Relaxed structures: AuSn

In AuSn, one Au atom in 16 was replaced by Li, Fe or Ni. All runs used one cell of 32 atoms, in which the atoms and the lattice relaxed.

AuSn (P63/mmc), relaxed in r2SCAN+rVV10:
{"group": "P6_3/mmc", "cell": {"a": 4.332, "c": 5.567}, "sites": [["Au", "2a", 0, 0, 0], ["Sn", "2d", "1/3", "2/3", 0.75]]}

Li substituting for Au in AuSn (P63/mmc), 1 in 16, relaxed in r2SCAN:
{"group": "P-3m1", "cell": {"a": 8.705, "c": 11.148}, "sites": [["Au", "1b", 0, 0, 0.5], ["Au", "2c", 0, 0, 0.2349], ["Au", "3e", 0, 0.5, 0], ["Au", "3f", 0, 0.5, 0.5], ["Au", "6i", 0.0056, 0.5028, 0.2512], ["Li", "1a", 0, 0, 0], ["Sn", "2d", "1/3", "2/3", 0.3761], ["Sn", "2d", "1/3", "2/3", 0.8714], ["Sn", "6i", 0.1641, 0.3282, 0.627], ["Sn", "6i", 0.1678, 0.3356, 0.1257]]}

Li substituting for Au in AuSn (P63/mmc), 1 in 16, relaxed in PBEsol:
{"group": "P-3m1", "cell": {"a": 8.657, "c": 11.041}, "sites": [["Au", "1b", 0, 0, 0.5], ["Au", "2c", 0, 0, 0.2364], ["Au", "3e", 0, 0.5, 0], ["Au", "3f", 0, 0.5, 0.5], ["Au", "6i", 0.0055, 0.5028, 0.2509], ["Li", "1a", 0, 0, 0], ["Sn", "2d", "1/3", "2/3", 0.3763], ["Sn", "2d", "1/3", "2/3", 0.8713], ["Sn", "6i", 0.1644, 0.3289, 0.627], ["Sn", "6i", 0.1671, 0.3341, 0.1247]]}

Li substituting for Au in AuSn (P63/mmc), 1 in 16, relaxed in r2SCAN+rVV10:
{"group": "P-3m1", "cell": {"a": 8.652, "c": 11.088}, "sites": [["Au", "1b", 0, 0, 0.5], ["Au", "2c", 0, 0, 0.2354], ["Au", "3e", 0, 0.5, 0], ["Au", "3f", 0, 0.5, 0.5], ["Au", "6i", 0.0056, 0.5028, 0.2511], ["Li", "1a", 0, 0, 0], ["Sn", "2d", "1/3", "2/3", 0.3765], ["Sn", "2d", "1/3", "2/3", 0.8714], ["Sn", "6i", 0.1642, 0.3284, 0.627], ["Sn", "6i", 0.1674, 0.3348, 0.1251]]}

Fe substituting for Au in AuSn (P63/mmc), 1 in 16, spin-polarized, relaxed in r2SCAN:
{"group": "P-3m1", "cell": {"a": 8.685, "c": 11.125}, "sites": [["Au", "1b", 0, 0, 0.5], ["Au", "2c", 0, 0, 0.2418], ["Au", "3e", 0, 0.5, 0], ["Au", "3f", 0, 0.5, 0.5], ["Au", "6i", 0.0066, 0.5033, 0.249], ["Fe", "1a", 0, 0, 0], ["Sn", "2d", "1/3", "2/3", 0.377], ["Sn", "2d", "1/3", "2/3", 0.8708], ["Sn", "6i", 0.1631, 0.3263, 0.1181], ["Sn", "6i", 0.1658, 0.3316, 0.6267]]}

Fe substituting for Au in AuSn (P63/mmc), 1 in 16, spin-polarized, relaxed in PBEsol:
{"group": "P-3m1", "cell": {"a": 8.61, "c": 11.03}, "sites": [["Au", "1b", 0, 0, 0.5], ["Au", "2c", 0, 0, 0.2455], ["Au", "3e", 0, 0.5, 0], ["Au", "3f", 0, 0.5, 0.5], ["Au", "6i", 0.0076, 0.5038, 0.2477], ["Fe", "1a", 0, 0, 0], ["Sn", "2d", "1/3", "2/3", 0.3761], ["Sn", "2d", "1/3", "2/3", 0.8706], ["Sn", "6i", 0.1595, 0.3189, 0.1148], ["Sn", "6i", 0.1667, 0.3335, 0.627]]}

Fe substituting for Au in AuSn (P63/mmc), 1 in 16, spin-polarized, relaxed in r2SCAN+rVV10:
{"group": "P-3m1", "cell": {"a": 8.632, "c": 11.071}, "sites": [["Au", "1b", 0, 0, 0.5], ["Au", "2c", 0, 0, 0.2422], ["Au", "3e", 0, 0.5, 0], ["Au", "3f", 0, 0.5, 0.5], ["Au", "6i", 0.0067, 0.5033, 0.2489], ["Fe", "1a", 0, 0, 0], ["Sn", "2d", "1/3", "2/3", 0.377], ["Sn", "2d", "1/3", "2/3", 0.8709], ["Sn", "6i", 0.163, 0.326, 0.118], ["Sn", "6i", 0.1659, 0.3318, 0.6268]]}

Ni substituting for Au in AuSn (P63/mmc), 1 in 16, relaxed in r2SCAN:
{"group": "P-3m1", "cell": {"a": 8.651, "c": 11.114}, "sites": [["Au", "1b", 0, 0, 0.5], ["Au", "2c", 0, 0, 0.244], ["Au", "3e", 0, 0.5, 0], ["Au", "3f", 0, 0.5, 0.5], ["Au", "6i", 0.0068, 0.5034, 0.2481], ["Ni", "1a", 0, 0, 0], ["Sn", "2d", "1/3", "2/3", 0.3749], ["Sn", "2d", "1/3", "2/3", 0.8708], ["Sn", "6i", 0.1592, 0.3184, 0.1138], ["Sn", "6i", 0.1663, 0.3325, 0.6265]]}

Ni substituting for Au in AuSn (P63/mmc), 1 in 16, relaxed in PBEsol:
{"group": "P-3m1", "cell": {"a": 8.606, "c": 11.018}, "sites": [["Au", "1b", 0, 0, 0.5], ["Au", "2c", 0, 0, 0.2443], ["Au", "3e", 0, 0.5, 0], ["Au", "3f", 0, 0.5, 0.5], ["Au", "6i", 0.0074, 0.5037, 0.2481], ["Ni", "1a", 0, 0, 0], ["Sn", "2d", "1/3", "2/3", 0.3755], ["Sn", "2d", "1/3", "2/3", 0.8708], ["Sn", "6i", 0.1594, 0.3187, 0.1142], ["Sn", "6i", 0.1663, 0.3327, 0.6267]]}

Ni substituting for Au in AuSn (P63/mmc), 1 in 16, relaxed in r2SCAN+rVV10:
{"group": "P-3m1", "cell": {"a": 8.6, "c": 11.058}, "sites": [["Au", "1b", 0, 0, 0.5], ["Au", "2c", 0, 0, 0.2442], ["Au", "3e", 0, 0.5, 0], ["Au", "3f", 0, 0.5, 0.5], ["Au", "6i", 0.0071, 0.5036, 0.2481], ["Ni", "1a", 0, 0, 0], ["Sn", "2d", "1/3", "2/3", 0.3752], ["Sn", "2d", "1/3", "2/3", 0.8706], ["Sn", "6i", 0.1594, 0.3187, 0.1142], ["Sn", "6i", 0.1663, 0.3326, 0.6267]]}
